Relaxed structures: MgCd2HgSe4

In MgCd2HgSe4, every Se atom was replaced by S or Te. Each began in the structure of MgCd2HgSe4, and the atoms and the lattice relaxed within its symmetry.

MgCd2HgS4 (Cm), held on the lattice of MgCd2HgSe4, relaxed in PBEsol (VASP):
{"group": "Cm", "cell": {"a": 14.234, "b": 4.304, "c": 7.396, "beta": 100.2}, "sites": [["Cd", "2a", 0.0011, 0.5, 0.5024], ["Cd", "2a", 0.4986, 0.5, 0.9973], ["Hg", "2a", 0.2504, 0.5, 0.2497], ["Mg", "2a", 0.2497, 0, 0.752], ["S", "2a", 0.0604, 0.5, 0.1858], ["S", "2a", 0.0665, 0, 0.6888], ["S", "2a", 0.3102, 0.5, 0.928], ["S", "2a", 0.3131, 0, 0.446]]}
